LaCoNi2B (Imma)

The starting structure is that of LaNi3B (Imma), with the Ni on one of its sites replaced by Co.

VASP relaxed the atoms and the lattice in PBE, with PBE PAW potentials (B, Co, Ni_pv, La), a 520 eV cutoff, Gaussian smearing of 0.1 eV and 6×6×6 k-points along the computed cell's own vectors. The spins are collinear and spin–orbit coupling is left out, so no moment has an orbital part. An atom's moment is the part within a sphere round it, so the atoms' moments needn't add up to the cell's.

Computing times, on virtual CPUs of a shared server
Method | k-points | Work | Runs | Total CPU time
PBE (VASP) | 6×6×6 | 1 cell of 10 atoms, relaxed | 7 | 9.9 h
A total includes any relaxation, mostly from another method's geometry, and further runs for band edges, spin states, other properties or references, whose cells and meshes can differ.

The PBE formation energy is against the pure elements, each relaxed by the same method, and has no fitted corrections. In a test on known compounds, such values lay typically 0.05 eV per atom from measured enthalpies, and over 0.18 in one case of ten. It doesn't show whether the crystal is stable against other compounds.

The crystal is orthorhombic, Imma (No. 74), with a = 4.888 Å, b = 7.150 Å, c = 8.223 Å. These and the sites are of the conventional cell, and the computed one has 10 atoms.

Element | Site | Position | Spin moment in PBE (μB)
B | 4e | 0, 1/4, 0.1245 | 0.00
Co | 4a | 0, 0, 0 | 0.00
Ni | 8g | 1/4, 0.0730, 1/4 | 0.00
La | 4e | 0, 1/4, 0.5710 | 0.00

Property | Method and value
Net spin moment of the 10-atom cell | PBE gives 0.00 μB
Formation energy | PBE gives −0.369 eV/atom
Volume | PBE gives 14.37 Å³ per atom

In PBE the state given has no atom with a moment of 0.1 μB or more, and no gap or one of under 0.1 eV. Its spins started with sizes of 2.5 μB on Co and 1.5 μB on Ni. The crystal was first relaxed from a start with parallel spins, and two other patterns of signs were then tried at that geometry. Both ended with much the same moments as the first. An order that wasn't tried may lie lower. The relaxation kept the symmetry of the atoms and their starting spins. Any distortions of under 0.02 Å were then averaged out.